IrPdNi2Ge2 (P4mm)

IrPdNi2Ge2 was built from RhPdNi2Ge2 (P4mm) by replacing Rh by Ir.

Method
r2SCAN: meta-GGA DFT (our DFT code), gave the structure
HSE06: hybrid DFT (our DFT code), relaxed for itself

Computing times, on virtual CPUs of a shared Intel Xeon server
Method | k-points | One run
r2SCAN (our DFT code) | 10×10×6 | 2.2 min on 1 CPU
MS1 (VASP) | 10×10×6 | not given
r2SCAN+rVV10 (our DFT code) | 10×10×6 | 1.9 min on 1 CPU
HSE06 (our DFT code) | 8×8×5 | 2.5 min on 4 CPUs
HSE03 (our DFT code) | 8×8×5 | 2.2 min on 4 CPUs
One run is the wall time to compute the 6-atom cell from scratch, at fixed geometry with those k-points, plus any analysis of its bands, orbitals and charges, which differs between methods.

The properties listed below are for a state with no moment on Ni. The plasma energy is the unscreened one, from the bands' slopes on the Fermi surface, which was sampled on a fine grid of its own, and not on the k-mesh. It is not the plasmon's energy, which is shifted by transitions between bands. Among metals that have been measured, Drude fits to optical data mostly come within 10% of such values for simple and noble metals. They are up to about 40% lower for transition metals and their compounds, and lower still for strongly correlated ones. The mean over directions is a root mean square. Spin-orbit coupling can matter with Ir: in tests on metals with 5d elements, it lowered the plasma energy by 5% typically and 17% at most. The resistivity is only the part that phonons cause in a perfect, ordered crystal, by the Boltzmann equation with harmonic phonons and no thermal expansion. In tests, half of 74 compounds measured 1.1 to 2 times r2SCAN's value, or 1.2 to 2.1 times PBEsol's, in part from their defects. A quarter measured more, carbides often several times as much, and a few about a third less than was computed. Spin-orbit coupling is left out, and can matter with Ir: in tests with Ta, W, Re, Ir and Pt, leaving it out put the resistivity 4 to 36% low. The mean over directions is the inverse of the mean conductivity, and is near a polycrystal's value. HSE06 tends to make a metal's bands too wide and its moments too large, so a GGA is often nearer to measurement.

Properties
Property | Method and value
Formation energy (eV/atom) | r2SCAN gives −0.309, HSE06 gives −0.426
Volume per atom (Å³) | r2SCAN gives 13.24, HSE06 gives 13.11
Resistivity from phonons at 300 K (mean over directions), in μΩ cm | r2SCAN gives 36.3
Drude plasma energy (mean over directions), in eV | r2SCAN gives 3.56

It has no band gap in r2SCAN, and the states at the Fermi level are mainly Ni d and Ir d. It has none in HSE06 or HSE03 either.

Stability
At 0 K, r2SCAN finds no imaginary vibration in a supercell of 192 atoms.

Structure
The crystal is tetragonal (P4mm). Its primitive cell in POSCAR format:
IrPdNi2Ge2
1.0
3.5795 0 0
0 3.5795 0
0 0 6.2001
Ni Ge Ir Pd
2 2 1 1
Direct
0.5 0 0.0008
0 0.5 0.0008
0 0 0.75
0.5 0.5 0.2513
0 0 0.3555
0.5 0.5 0.6426